Relaxed structures: WMo3S6Se2

One point defect at a time was put into WMo3S6Se2: S vacancy (next to 1 Mo and 2 W); S-on-Mo antisite (next to 2 S and 4 Se). The perfect cell has 24 atoms. Its lattice was held, and the atoms relaxed.

WMo3S6Se2 (Pmm2), relaxed in PBE+D3(BJ) (VASP):
{"group": "Pmm2", "cell": {"a": 3.181, "b": 12.29, "c": 5.506}, "sites": [["Mo", "1a", 0, 0, 0.8394], ["Mo", "1c", 0.5, 0, 0.3287], ["Mo", "1d", 0.5, 0.5, 0.6667], ["S", "2g", 0, 0.1272, 0.1678], ["S", "2g", 0, 0.3732, 0.8332], ["S", "2h", 0.5, 0.3729, 0.3321], ["Se", "2h", 0.5, 0.1384, 0.6669], ["W", "1b", 0, 0.5, 0.1653]]}

A neutral S vacancy (next to 1 Mo and 2 W) in WMo3S6Se2 (Pmm2), 24-atom cell, relaxed in r2SCAN+D3(BJ) (VASP):
23
Lattice="-3.2011 0 -5.5419 3.2011 0 -5.5419 0 -12.5514 0" pbc="T T T"
S 0.001 -10.987 -10.173
S -0.001 -1.538 -10.175
W 0.033 -6.282 -10.137
Se -1.601 -10.853 -7.407
Se 1.601 -10.85 -7.414
Mo -1.601 -6.283 -7.363
Mo 1.601 -6.294 -7.399
Se -1.601 -1.669 -7.406
Se 1.601 -1.67 -7.407
Mo 0.001 -12.536 -6.451
S -0.019 -7.829 -6.439
S 0.029 -4.748 -6.429
S -0.001 -10.987 -4.631
W -0.033 -6.282 -4.595
S 0.001 -1.538 -4.633
Mo -1.601 -12.54 -3.741
Mo 1.601 -12.537 -3.74
S 1.601 -7.82 -3.675
S -1.601 -4.747 -3.679
S 1.601 -4.744 -3.715
Mo -0.001 -12.536 -0.909
S 0.019 -7.829 -0.898
S -0.029 -4.748 -0.887

A neutral S vacancy (next to 1 Mo and 2 W) in WMo3S6Se2 (Pmm2), 24-atom cell, relaxed in PBE+D3(BJ) (VASP):
23
Lattice="-3.1811 0 -5.5062 3.1811 0 -5.5062 0 -12.2899 0" pbc="T T T"
S 0.001 -10.719 -10.106
W 0.036 -6.151 -10.067
S -0.001 -1.555 -10.109
Se -1.591 -10.579 -7.359
Se 1.591 -10.575 -7.368
Mo 1.591 -6.161 -7.357
Se -1.591 -1.692 -7.357
Se 1.591 -1.693 -7.359
Mo -1.591 -6.151 -7.318
Mo 0.002 -12.279 -6.41
S -0.017 -7.708 -6.401
S 0.031 -4.608 -6.389
S -0.001 -10.719 -4.6
W -0.036 -6.151 -4.561
S 0.001 -1.555 -4.603
Mo -1.591 -12.284 -3.716
Mo 1.591 -12.281 -3.715
S 1.591 -7.703 -3.65
S -1.591 -4.593 -3.654
S 1.591 -4.601 -3.692
Mo -0.002 -12.279 -0.904
S 0.017 -7.708 -0.895
S -0.031 -4.608 -0.883

A neutral S-on-Mo antisite (next to 2 S and 4 Se) in WMo3S6Se2 (Pmm2), 24-atom cell, relaxed in r2SCAN+D3(BJ) (VASP):
24
Lattice="-3.2011 0 -5.5419 3.2011 0 -5.5419 0 -12.5514 0" pbc="T T T"
W 0.01 -6.271 -10.168
S 0.035 -10.999 -10.125
S 0.035 -1.542 -10.125
Se -1.648 -10.792 -7.466
Se -1.648 -1.75 -7.466
Se 1.629 -10.869 -7.379
Mo -1.595 -6.271 -7.385
Mo 1.61 -6.271 -7.386
Se 1.629 -1.672 -7.379
S 0.007 -7.816 -6.464
S 0.007 -4.726 -6.464
S -0.666 -12.546 -6.057
S 0.051 -11.007 -4.612
W 0.005 -6.271 -4.627
S 0.051 -1.534 -4.612
Mo -1.541 -12.546 -3.653
Mo 1.636 -12.546 -3.738
S -1.592 -7.82 -3.7
S 1.607 -7.816 -3.703
S -1.592 -4.721 -3.7
S 1.607 -4.725 -3.703
Mo 0.007 -12.546 -0.894
S 0.006 -7.818 -0.919
S 0.006 -4.723 -0.919

A neutral S-on-Mo antisite (next to 2 S and 4 Se) in WMo3S6Se2 (Pmm2), 24-atom cell, relaxed in PBE+D3(BJ) (VASP):
24
Lattice="-3.1811 0 -5.5062 3.1811 0 -5.5062 0 -12.2899 0" pbc="T T T"
S 0.042 -10.722 -10.071
W 0.009 -6.14 -10.098
S 0.042 -1.558 -10.071
Se -1.631 -10.514 -7.421
Se -1.631 -1.766 -7.421
Se 1.601 -10.598 -7.327
Mo -1.588 -6.14 -7.335
Mo 1.598 -6.14 -7.336
Se 1.601 -1.682 -7.327
S 0.005 -7.696 -6.42
S 0.005 -4.585 -6.42
S -0.654 -12.285 -6.031
S 0.056 -10.731 -4.579
W 0.003 -6.14 -4.59
S 0.056 -1.55 -4.579
Mo 1.641 -12.285 -3.722
S -1.583 -7.706 -3.669
S 1.595 -7.7 -3.674
S -1.583 -4.574 -3.669
S 1.595 -4.58 -3.674
Mo -1.535 -12.285 -3.636
Mo 0.007 -12.285 -0.896
S 0.004 -7.701 -0.912
S 0.004 -4.579 -0.912
